Hexagonal ScAuP from first principles

This crystal was derived from ScIrP (P-62m) by replacing Ir by Au.

How was it computed?
Quantum ESPRESSO relaxed the cell in PBE, with GBRV 1.5 ultrasoft PBE pseudopotentials, cutoffs of 45 Ry for the orbitals and 360 Ry for the density, and Gaussian smearing of 0.1 eV. A copy was also relaxed with the machine-learned potential MACE-MPA-0.

Computing times, on virtual CPUs of a shared server
Method | k-points | One run
PBE (Quantum ESPRESSO) | 6×6×8 | 2.1 min on 6 CPUs
MACE-MPA-0 | n/a | under 1 s on 1 CPU
One run is the wall time to compute the 9-atom cell from scratch, at fixed geometry with those k-points, plus any analysis of its bands, orbitals and charges, which differs between methods.

The density of states is a broadened average over interpolated bands, and can be 20% or more from the value at the Fermi level itself. The formation energy's elemental references include orthorhombic P.

Where are the atoms?
data_ScAuP
_symmetry_space_group_name_H-M 'P-62m'
_symmetry_Int_Tables_number 189
_cell_length_a 6.85
_cell_length_b 6.85
_cell_length_c 3.887
_cell_angle_alpha 90
_cell_angle_beta 90
_cell_angle_gamma 120
loop_
_atom_site_label
_atom_site_fract_x
_atom_site_fract_y
_atom_site_fract_z
P1 0.3333 0.6667 0
P2 0 0 0.5
Sc1 0 0.3895 0.5
Au1 0 0.723 0

What does the calculation predict?
Property | PBE | MACE-MPA-0
Formation energy (eV/atom) | −0.753 | −0.756
Volume per atom (Å³) | 17.55 | 17.45
Density of states at E_F (states/eV per atom) | 0.90 | n/a

It has no band gap in PBE, and the states at the Fermi level are mainly Sc d.

What is known of its stability?
At 0 K, MACE-MPA-0 finds almost no stiffness against one strain.